Relaxed structures: In3Al2Sb3As2

Biaxial strain was applied to In3Al2Sb3As2 in the (001) plane. Positive strain is tensile. Indices refer to the conventional cell of the ordered crystal (Cm). The atoms and the rest of the lattice relaxed, so that the only stress is the imposed one.

In3Al2Sb3As2 (Cm), relaxed in HSE06 (VASP):
{"group": "Cm", "cell": {"a": 14.556, "b": 4.385, "c": 10.69, "beta": 119.4}, "sites": [["Al", "2a", 0.3033, 0.5, 0.2258], ["Al", "2a", 0.3914, 0, 0.5926], ["As", "2a", 0.3102, 0.5, 0.4621], ["As", "2a", 0.3955, 0, 0.8259], ["In", "2a", 0.1089, 0.5, 0.398], ["In", "2a", 0.2078, 0, 0.8089], ["In", "2a", 0.4905, 0.5, 0.9751], ["Sb", "2a", 0.0918, 0.5, 0.6488], ["Sb", "2a", 0.2094, 0, 0.0737], ["Sb", "2a", 0.4913, 0.5, 0.239]]}

In3Al2Sb3As2 (Cm), relaxed in PBEsol (VASP):
{"group": "Cm", "cell": {"a": 14.518, "b": 4.383, "c": 10.665, "beta": 119.47}, "sites": [["Al", "2a", 0.109, 0.5, 0.4077], ["Al", "2a", 0.1968, 0, 0.7738], ["As", "2a", 0.1045, 0.5, 0.1738], ["As", "2a", 0.1895, 0, 0.537], ["In", "2a", 0.0096, 0, 0.0253], ["In", "2a", 0.2922, 0.5, 0.191], ["In", "2a", 0.391, 0, 0.6022], ["Sb", "2a", 0.0086, 0, 0.7613], ["Sb", "2a", 0.2906, 0.5, 0.9264], ["Sb", "2a", 0.4082, 0, 0.3514]]}

In3Al2Sb3As2 (Cm), relaxed in r2SCAN (VASP):
{"group": "Cm", "cell": {"a": 14.577, "b": 4.392, "c": 10.703, "beta": 119.42}, "sites": [["Al", "2a", 0.3034, 0.5, 0.2264], ["Al", "2a", 0.3911, 0, 0.5924], ["As", "2a", 0.3105, 0.5, 0.4625], ["As", "2a", 0.3953, 0, 0.8252], ["In", "2a", 0.1091, 0.5, 0.3981], ["In", "2a", 0.208, 0, 0.8092], ["In", "2a", 0.4903, 0.5, 0.9746], ["Sb", "2a", 0.0916, 0.5, 0.6487], ["Sb", "2a", 0.2095, 0, 0.0741], ["Sb", "2a", 0.4911, 0.5, 0.2387]]}

In3Al2Sb3As2 (Cm), -2% biaxial strain in the (001) plane, relaxed in HSE06 (VASP):
{"group": "Cm", "cell": {"a": 14.265, "b": 4.298, "c": 10.721, "beta": 118.0}, "sites": [["Al", "2a", 0.1091, 0.5, 0.4077], ["Al", "2a", 0.1971, 0, 0.7734], ["As", "2a", 0.1039, 0.5, 0.1751], ["As", "2a", 0.1895, 0, 0.5384], ["In", "2a", 0.01, 0, 0.0251], ["In", "2a", 0.2924, 0.5, 0.1893], ["In", "2a", 0.3916, 0, 0.6013], ["Sb", "2a", 0.0083, 0, 0.7622], ["Sb", "2a", 0.2904, 0.5, 0.9263], ["Sb", "2a", 0.4078, 0, 0.3513]]}

In3Al2Sb3As2 (Cm), -2% biaxial strain in the (001) plane, relaxed in PBEsol (VASP):
{"group": "Cm", "cell": {"a": 14.228, "b": 4.295, "c": 10.705, "beta": 117.99}, "sites": [["Al", "2a", 0.3028, 0.5, 0.227], ["Al", "2a", 0.3905, 0, 0.5921], ["As", "2a", 0.3108, 0.5, 0.4623], ["As", "2a", 0.3962, 0, 0.8252], ["In", "2a", 0.1084, 0.5, 0.3985], ["In", "2a", 0.2076, 0, 0.8108], ["In", "2a", 0.49, 0.5, 0.9746], ["Sb", "2a", 0.0924, 0.5, 0.6486], ["Sb", "2a", 0.2096, 0, 0.0735], ["Sb", "2a", 0.4918, 0.5, 0.2373]]}

In3Al2Sb3As2 (Cm), -2% biaxial strain in the (001) plane, relaxed in r2SCAN (VASP):
{"group": "Cm", "cell": {"a": 14.286, "b": 4.304, "c": 10.735, "beta": 117.99}, "sites": [["Al", "2a", 0.1094, 0.5, 0.4079], ["Al", "2a", 0.197, 0, 0.7728], ["As", "2a", 0.1041, 0.5, 0.1758], ["As", "2a", 0.1891, 0, 0.5381], ["In", "2a", 0.0101, 0, 0.0255], ["In", "2a", 0.2922, 0.5, 0.1891], ["In", "2a", 0.3914, 0, 0.6012], ["Sb", "2a", 0.0085, 0, 0.7624], ["Sb", "2a", 0.2903, 0.5, 0.9259], ["Sb", "2a", 0.4079, 0, 0.3513]]}

In3Al2Sb3As2 (Cm), -1% biaxial strain in the (001) plane, relaxed in HSE06 (VASP):
{"group": "Cm", "cell": {"a": 14.411, "b": 4.342, "c": 10.704, "beta": 118.69}, "sites": [["Al", "2a", 0.1089, 0.5, 0.4075], ["Al", "2a", 0.1969, 0, 0.7738], ["As", "2a", 0.1042, 0.5, 0.1746], ["As", "2a", 0.1897, 0, 0.5381], ["In", "2a", 0.0097, 0, 0.025], ["In", "2a", 0.2923, 0.5, 0.1902], ["In", "2a", 0.3913, 0, 0.6016], ["Sb", "2a", 0.0085, 0, 0.7616], ["Sb", "2a", 0.2905, 0.5, 0.9263], ["Sb", "2a", 0.408, 0, 0.3512]]}

In3Al2Sb3As2 (Cm), -1% biaxial strain in the (001) plane, relaxed in PBEsol (VASP):
{"group": "Cm", "cell": {"a": 14.373, "b": 4.339, "c": 10.683, "beta": 118.72}, "sites": [["Al", "2a", 0.1093, 0.5, 0.4078], ["Al", "2a", 0.197, 0, 0.7734], ["As", "2a", 0.1041, 0.5, 0.1743], ["As", "2a", 0.1894, 0, 0.5373], ["In", "2a", 0.0098, 0, 0.0253], ["In", "2a", 0.2923, 0.5, 0.1901], ["In", "2a", 0.3913, 0, 0.6019], ["Sb", "2a", 0.0084, 0, 0.7619], ["Sb", "2a", 0.2905, 0.5, 0.9265], ["Sb", "2a", 0.4079, 0, 0.3514]]}

In3Al2Sb3As2 (Cm), -1% biaxial strain in the (001) plane, relaxed in r2SCAN (VASP):
{"group": "Cm", "cell": {"a": 14.432, "b": 4.348, "c": 10.717, "beta": 118.71}, "sites": [["Al", "2a", 0.3032, 0.5, 0.2268], ["Al", "2a", 0.3908, 0, 0.5923], ["As", "2a", 0.3107, 0.5, 0.4622], ["As", "2a", 0.3956, 0, 0.8247], ["In", "2a", 0.1089, 0.5, 0.3985], ["In", "2a", 0.2079, 0, 0.81], ["In", "2a", 0.4901, 0.5, 0.9746], ["Sb", "2a", 0.0918, 0.5, 0.6488], ["Sb", "2a", 0.2096, 0, 0.0741], ["Sb", "2a", 0.4913, 0.5, 0.2382]]}

In3Al2Sb3As2 (Cm), +1% biaxial strain in the (001) plane, relaxed in HSE06 (VASP):
{"group": "Cm", "cell": {"a": 14.702, "b": 4.429, "c": 10.679, "beta": 120.11}, "sites": [["Al", "2a", 0.3035, 0.5, 0.2255], ["Al", "2a", 0.3916, 0, 0.5928], ["As", "2a", 0.31, 0.5, 0.4624], ["As", "2a", 0.3953, 0, 0.8264], ["In", "2a", 0.109, 0.5, 0.3976], ["In", "2a", 0.2079, 0, 0.8081], ["In", "2a", 0.4907, 0.5, 0.9752], ["Sb", "2a", 0.0916, 0.5, 0.6487], ["Sb", "2a", 0.2094, 0, 0.0737], ["Sb", "2a", 0.4911, 0.5, 0.2396]]}

In3Al2Sb3As2 (Cm), +1% biaxial strain in the (001) plane, relaxed in PBEsol (VASP):
{"group": "Cm", "cell": {"a": 14.664, "b": 4.427, "c": 10.651, "beta": 120.23}, "sites": [["Al", "2a", 0.3035, 0.5, 0.2259], ["Al", "2a", 0.3912, 0, 0.5924], ["As", "2a", 0.3104, 0.5, 0.4634], ["As", "2a", 0.3952, 0, 0.8267], ["In", "2a", 0.1092, 0.5, 0.3974], ["In", "2a", 0.2079, 0, 0.8081], ["In", "2a", 0.4906, 0.5, 0.9748], ["Sb", "2a", 0.0916, 0.5, 0.6485], ["Sb", "2a", 0.2093, 0, 0.0736], ["Sb", "2a", 0.4912, 0.5, 0.2393]]}

In3Al2Sb3As2 (Cm), +1% biaxial strain in the (001) plane, relaxed in r2SCAN (VASP):
{"group": "Cm", "cell": {"a": 14.723, "b": 4.436, "c": 10.692, "beta": 120.15}, "sites": [["Al", "2a", 0.3036, 0.5, 0.2261], ["Al", "2a", 0.3913, 0, 0.5926], ["As", "2a", 0.3104, 0.5, 0.4628], ["As", "2a", 0.395, 0, 0.8256], ["In", "2a", 0.1093, 0.5, 0.3977], ["In", "2a", 0.208, 0, 0.8083], ["In", "2a", 0.4905, 0.5, 0.9747], ["Sb", "2a", 0.0914, 0.5, 0.6487], ["Sb", "2a", 0.2095, 0, 0.0742], ["Sb", "2a", 0.4909, 0.5, 0.2393]]}

In3Al2Sb3As2 (Cm), +2% biaxial strain in the (001) plane, relaxed in HSE06 (VASP):
{"group": "Cm", "cell": {"a": 14.847, "b": 4.473, "c": 10.671, "beta": 120.83}, "sites": [["Al", "2a", 0.1082, 0.5, 0.407], ["Al", "2a", 0.1964, 0, 0.7747], ["As", "2a", 0.105, 0.5, 0.1732], ["As", "2a", 0.1901, 0, 0.5373], ["In", "2a", 0.0091, 0, 0.0247], ["In", "2a", 0.2921, 0.5, 0.1927], ["In", "2a", 0.3908, 0, 0.6028], ["Sb", "2a", 0.0091, 0, 0.7599], ["Sb", "2a", 0.2907, 0.5, 0.9263], ["Sb", "2a", 0.4086, 0, 0.3513]]}

In3Al2Sb3As2 (Cm), +2% biaxial strain in the (001) plane, relaxed in PBEsol (VASP):
{"group": "Cm", "cell": {"a": 14.809, "b": 4.47, "c": 10.642, "beta": 121.0}, "sites": [["Al", "2a", 0.1087, 0.5, 0.4075], ["Al", "2a", 0.1963, 0, 0.7743], ["As", "2a", 0.1051, 0.5, 0.1729], ["As", "2a", 0.1897, 0, 0.5363], ["In", "2a", 0.0093, 0, 0.0252], ["In", "2a", 0.2921, 0.5, 0.1927], ["In", "2a", 0.3906, 0, 0.6029], ["Sb", "2a", 0.0089, 0, 0.7602], ["Sb", "2a", 0.2907, 0.5, 0.9263], ["Sb", "2a", 0.4086, 0, 0.3516]]}

In3Al2Sb3As2 (Cm), +2% biaxial strain in the (001) plane, relaxed in r2SCAN (VASP):
{"group": "Cm", "cell": {"a": 14.869, "b": 4.48, "c": 10.684, "beta": 120.88}, "sites": [["Al", "2a", 0.3037, 0.5, 0.2258], ["Al", "2a", 0.3915, 0, 0.5928], ["As", "2a", 0.3104, 0.5, 0.4631], ["As", "2a", 0.3948, 0, 0.8261], ["In", "2a", 0.1095, 0.5, 0.3973], ["In", "2a", 0.2081, 0, 0.8075], ["In", "2a", 0.4906, 0.5, 0.9748], ["Sb", "2a", 0.0912, 0.5, 0.6487], ["Sb", "2a", 0.2095, 0, 0.0742], ["Sb", "2a", 0.4908, 0.5, 0.2398]]}

In3Al2Sb3As2 (Cm), +2% biaxial strain in the (001) plane, other dimensions held, relaxed in HSE06 (VASP):
{"group": "Cm", "cell": {"a": 14.847, "b": 4.473, "c": 10.742, "beta": 119.89}, "sites": [["Al", "2a", 0.3034, 0.5, 0.2249], ["Al", "2a", 0.3918, 0, 0.5931], ["As", "2a", 0.3096, 0.5, 0.4618], ["As", "2a", 0.3954, 0, 0.827], ["In", "2a", 0.1088, 0.5, 0.3974], ["In", "2a", 0.2077, 0, 0.8072], ["In", "2a", 0.491, 0.5, 0.9757], ["Sb", "2a", 0.0918, 0.5, 0.6491], ["Sb", "2a", 0.2092, 0, 0.0733], ["Sb", "2a", 0.4914, 0.5, 0.2404]]}

In3Al2Sb3As2 (Cm), +2% biaxial strain in the (001) plane, other dimensions held, relaxed in PBEsol (VASP):
{"group": "Cm", "cell": {"a": 14.809, "b": 4.47, "c": 10.717, "beta": 119.96}, "sites": [["Al", "2a", 0.1087, 0.5, 0.4074], ["Al", "2a", 0.1966, 0, 0.7748], ["As", "2a", 0.1046, 0.5, 0.1728], ["As", "2a", 0.1902, 0, 0.5373], ["In", "2a", 0.0092, 0, 0.0248], ["In", "2a", 0.2922, 0.5, 0.1927], ["In", "2a", 0.391, 0, 0.6026], ["Sb", "2a", 0.0084, 0, 0.7598], ["Sb", "2a", 0.2908, 0.5, 0.9268], ["Sb", "2a", 0.4082, 0, 0.3511]]}

In3Al2Sb3As2 (Cm), +2% biaxial strain in the (001) plane, other dimensions held, relaxed in r2SCAN (VASP):
{"group": "Cm", "cell": {"a": 14.869, "b": 4.48, "c": 10.755, "beta": 119.91}, "sites": [["Al", "2a", 0.3034, 0.5, 0.2255], ["Al", "2a", 0.3915, 0, 0.5929], ["As", "2a", 0.31, 0.5, 0.4622], ["As", "2a", 0.3952, 0, 0.8262], ["In", "2a", 0.1091, 0.5, 0.3975], ["In", "2a", 0.2078, 0, 0.8074], ["In", "2a", 0.4908, 0.5, 0.9752], ["Sb", "2a", 0.0916, 0.5, 0.6491], ["Sb", "2a", 0.2094, 0, 0.0738], ["Sb", "2a", 0.4912, 0.5, 0.2401]]}
